Relaxed structures: CsRbLi2Br4

Shear strain was applied to CsRbLi2Br4 between [100] and [010]. The strain is the decrease of the right angle between them, in hundredths of a radian. Indices refer to the conventional cell of the ordered crystal (Imm2). Only the atoms relaxed in the strained cells.

CsRbLi2Br4 (Imm2), relaxed in r2SCAN (VASP):
{"group": "Imm2", "cell": {"a": 4.335, "b": 7.605, "c": 15.985}, "sites": [["Br", "2b", 0, 0.5, 0.3157], ["Br", "2b", 0, 0.5, 0.6895], ["Br", "4d", 0, 0.2548, 0.9972], ["Cs", "2a", 0, 0, 0.6374], ["Li", "2a", 0, 0, 0.0983], ["Li", "2a", 0, 0, 0.9005], ["Rb", "2a", 0, 0, 0.3642]]}

CsRbLi2Br4 (Imm2), relaxed in PBEsol (GPAW):
{"group": "Imm2", "cell": {"a": 4.318, "b": 7.519, "c": 15.808}, "sites": [["Br", "2b", 0, 0.5, 0.3135], ["Br", "2b", 0, 0.5, 0.6913], ["Br", "4d", 0, 0.258, 0.9975], ["Cs", "2a", 0, 0, 0.637], ["Li", "2a", 0, 0, 0.0995], ["Li", "2a", 0, 0, 0.899], ["Rb", "2a", 0, 0, 0.3646]]}

CsRbLi2Br4 (Imm2), relaxed in vdW-DF-C09 (SIESTA):
{"group": "Imm2", "cell": {"a": 4.275, "b": 7.365, "c": 15.818}, "sites": [["Br", "2b", 0, 0.5, 0.3109], ["Br", "2b", 0, 0.5, 0.6945], ["Br", "4d", 0, 0.2615, 0.9974], ["Cs", "2a", 0, 0, 0.6371], ["Li", "2a", 0, 0, 0.1002], ["Li", "2a", 0, 0, 0.8982], ["Rb", "2a", 0, 0, 0.3642]]}

CsRbLi2Br4 (Imm2), +1.2% shear strain between [100] and [010], relaxed in r2SCAN (VASP):
{"group": "C2", "cell": {"a": 8.708, "b": 15.986, "c": 4.335, "beta": 119.17}, "sites": [["Br", "2b", 0, 0.1894, 0.5], ["Br", "2b", 0, 0.8157, 0.5], ["Br", "4c", 0.2452, 0.4972, 0.7434], ["Cs", "2a", 0, 0.6374, 0], ["Li", "2a", 0, 0.0983, 0], ["Li", "2a", 0, 0.9006, 0], ["Rb", "2a", 0, 0.3641, 0]]}

CsRbLi2Br4 (Imm2), +1.2% shear strain between [100] and [010], relaxed in PBEsol (GPAW):
{"group": "C2", "cell": {"a": 8.626, "b": 15.807, "c": 4.318, "beta": 119.35}, "sites": [["Br", "2b", 0, 0.1913, 0.5], ["Br", "2b", 0, 0.8135, 0.5], ["Br", "4c", 0.2421, 0.4975, 0.74], ["Cs", "2a", 0, 0.637, 0], ["Li", "2a", 0, 0.0995, 0], ["Li", "2a", 0, 0.8991, 0], ["Rb", "2a", 0, 0.3646, 0]]}

CsRbLi2Br4 (Imm2), +1.2% shear strain between [100] and [010], relaxed in vdW-DF-C09 (SIESTA):
{"group": "C2", "cell": {"a": 8.471, "b": 15.81, "c": 4.275, "beta": 119.62}, "sites": [["Br", "2b", 0, 0.1945, 0.5], ["Br", "2b", 0, 0.8109, 0.5], ["Br", "4c", 0.2386, 0.4974, 0.735], ["Cs", "2a", 0, 0.6371, 0], ["Li", "2a", 0, 0.1003, 0], ["Li", "2a", 0, 0.8982, 0], ["Rb", "2a", 0, 0.3642, 0]]}

CsRbLi2Br4 (Imm2), +2.4% shear strain between [100] and [010], relaxed in r2SCAN (VASP):
{"group": "C2", "cell": {"a": 8.663, "b": 15.986, "c": 4.336, "beta": 118.65}, "sites": [["Br", "2b", 0, 0.1895, 0.5], ["Br", "2b", 0, 0.8157, 0.5], ["Br", "4c", 0.2453, 0.4972, 0.7417], ["Cs", "2a", 0, 0.6374, 0], ["Li", "2a", 0, 0.0984, 0], ["Li", "2a", 0, 0.9005, 0], ["Rb", "2a", 0, 0.3641, 0]]}

CsRbLi2Br4 (Imm2), +2.4% shear strain between [100] and [010], relaxed in PBEsol (GPAW):
{"group": "C2", "cell": {"a": 8.581, "b": 15.807, "c": 4.318, "beta": 118.83}, "sites": [["Br", "2a", 0, 0.1913, 0], ["Br", "2a", 0, 0.8135, 0], ["Br", "4c", 0.2421, 0.4975, 0.2379], ["Cs", "2b", 0, 0.637, 0.5], ["Li", "2b", 0, 0.0995, 0.5], ["Li", "2b", 0, 0.8991, 0.5], ["Rb", "2b", 0, 0.3646, 0.5]]}

CsRbLi2Br4 (Imm2), +2.4% shear strain between [100] and [010], relaxed in vdW-DF-C09 (SIESTA):
{"group": "C2", "cell": {"a": 8.427, "b": 15.81, "c": 4.276, "beta": 119.11}, "sites": [["Br", "2b", 0, 0.1945, 0.5], ["Br", "2b", 0, 0.8109, 0.5], ["Br", "4c", 0.2386, 0.4974, 0.7313], ["Cs", "2a", 0, 0.6372, 0], ["Li", "2a", 0, 0.1002, 0], ["Li", "2a", 0, 0.8983, 0], ["Rb", "2a", 0, 0.3642, 0]]}

CsRbLi2Br4 (Imm2), +3.6% shear strain between [100] and [010], relaxed in r2SCAN (VASP):
{"group": "C2", "cell": {"a": 8.618, "b": 15.986, "c": 4.336, "beta": 118.12}, "sites": [["Br", "2b", 0, 0.1895, 0.5], ["Br", "2b", 0, 0.8156, 0.5], ["Br", "4c", 0.2454, 0.4972, 0.74], ["Cs", "2a", 0, 0.6374, 0], ["Li", "2a", 0, 0.0984, 0], ["Li", "2a", 0, 0.9005, 0], ["Rb", "2a", 0, 0.3641, 0]]}

CsRbLi2Br4 (Imm2), +3.6% shear strain between [100] and [010], relaxed in PBEsol (GPAW):
{"group": "C2", "cell": {"a": 8.537, "b": 15.807, "c": 4.318, "beta": 118.3}, "sites": [["Br", "2b", 0, 0.1913, 0.5], ["Br", "2b", 0, 0.8135, 0.5], ["Br", "4c", 0.2422, 0.4975, 0.7359], ["Cs", "2a", 0, 0.6371, 0], ["Li", "2a", 0, 0.0995, 0], ["Li", "2a", 0, 0.8991, 0], ["Rb", "2a", 0, 0.3646, 0]]}

CsRbLi2Br4 (Imm2), +3.6% shear strain between [100] and [010], relaxed in vdW-DF-C09 (SIESTA):
{"group": "C2", "cell": {"a": 8.382, "b": 15.81, "c": 4.276, "beta": 118.59}, "sites": [["Br", "2b", 0, 0.1944, 0.5], ["Br", "2b", 0, 0.811, 0.5], ["Br", "4c", 0.2386, 0.4974, 0.7277], ["Cs", "2a", 0, 0.6372, 0], ["Li", "2a", 0, 0.1, 0], ["Li", "2a", 0, 0.8984, 0], ["Rb", "2a", 0, 0.3641, 0]]}
